Relaxed structures: Y3Au2

The outermost plane of Au on both faces of a (100) film of Y3Au2 was replaced by Cu, Ag or Pt. The film has 10 atoms in its cell. They relaxed, at the in-plane lattice that an earlier step gave it.

A (100) film of Y3Au2, about 8 Å thick, relaxed in PBEsol (Quantum ESPRESSO):
10
Lattice="8.0551 0 0 0 3.7527 0 0 0 19.6374" pbc="T T F"
Y 1.15 1.876 6.684
Au 6.941 0 6.984
Y 4.105 0 7.651
Au 1.135 0 8.896
Y 6.807 1.876 9.271
Y 2.779 1.876 10.366
Au 5.163 0 10.741
Y 0.077 0 11.986
Au 2.914 0 12.653
Y 5.177 1.876 12.954

A (100) film of Y3Au2, about 8 Å thick, relaxed in PBE (CP2K):
10
Lattice="8.0551 0 0 0 3.7527 0 0 0 19.6374" pbc="T T F"
Y 1.138 1.876 6.515
Au 6.923 0 6.878
Y 4.078 0 7.567
Au 1.177 0 8.812
Y 6.822 1.876 9.234
Y 2.795 1.876 10.404
Au 5.204 0 10.826
Y 0.05 0 12.07
Au 2.896 0 12.759
Y 5.165 1.876 13.122

A (100) film of Y3Au2, about 8 Å thick, with Cu for the outermost Au, relaxed in PBEsol (Quantum ESPRESSO):
10
Lattice="8.0551 0 0 0 3.7527 0 0 0 19.2846" pbc="T T F"
Y 1.175 1.876 6.599
Cu 7.019 0 6.962
Y 4.16 0 7.451
Au 1.02 0 8.746
Y 6.765 1.876 9.142
Y 2.737 1.876 10.143
Au 5.047 0 10.538
Y 0.132 0 11.834
Cu 2.991 0 12.322
Y 5.202 1.876 12.686

A (100) film of Y3Au2, about 8 Å thick, with Cu for the outermost Au, relaxed in PBE (CP2K):
10
Lattice="8.0551 0 0 0 3.7527 0 0 0 19.2846" pbc="T T F"
Y 1.148 1.876 6.429
Cu 6.995 0 6.866
Y 4.132 0 7.367
Au 1.075 0 8.648
Y 6.788 1.876 9.114
Y 2.76 1.876 10.171
Au 5.103 0 10.637
Y 0.105 0 11.917
Cu 2.967 0 12.419
Y 5.176 1.876 12.856

A (100) film of Y3Au2, about 8 Å thick, with Ag for the outermost Au, relaxed in PBEsol (Quantum ESPRESSO):
10
Lattice="8.0551 0 0 0 3.7527 0 0 0 19.2846" pbc="T T F"
Y 1.297 1.876 6.596
Ag 6.968 0 6.702
Y 4.106 0 7.508
Au 1.01 0 8.751
Y 6.755 1.876 9.136
Y 2.728 1.876 10.149
Au 5.037 0 10.533
Y 0.079 0 11.777
Ag 2.941 0 12.582
Y 5.325 1.876 12.689

A (100) film of Y3Au2, about 8 Å thick, with Ag for the outermost Au, relaxed in PBE (CP2K):
10
Lattice="8.0551 0 0 0 3.7527 0 0 0 19.2846" pbc="T T F"
Y 1.31 1.876 6.449
Ag 6.946 0 6.564
Y 4.085 0 7.458
Au 1.033 0 8.672
Y 6.764 1.876 9.108
Y 2.736 1.876 10.177
Au 5.06 0 10.613
Y 0.058 0 11.826
Ag 2.918 0 12.721
Y 5.338 1.876 12.836

A (100) film of Y3Au2, about 8 Å thick, with Pt for the outermost Au, relaxed in PBEsol (Quantum ESPRESSO):
10
Lattice="8.0551 0 0 0 3.7527 0 0 0 19.2846" pbc="T T F"
Y 0.868 1.876 6.333
Pt 6.947 0 6.963
Y 4.16 0 7.429
Au 1.287 0 8.563
Y 6.876 1.876 9.089
Y 2.848 1.876 10.195
Au 5.315 0 10.722
Y 0.132 0 11.855
Pt 2.919 0 12.322
Y 4.896 1.876 12.952

A (100) film of Y3Au2, about 8 Å thick, with Pt for the outermost Au, relaxed in PBE (CP2K):
10
Lattice="8.0551 0 0 0 3.7527 0 0 0 19.2846" pbc="T T F"
Y 0.883 1.876 6.201
Pt 6.934 0 6.872
Y 4.114 0 7.293
Au 1.317 0 8.502
Y 6.89 1.876 9.057
Y 2.862 1.876 10.228
Au 5.344 0 10.783
Y 0.087 0 11.992
Pt 2.907 0 12.413
Y 4.911 1.876 13.083
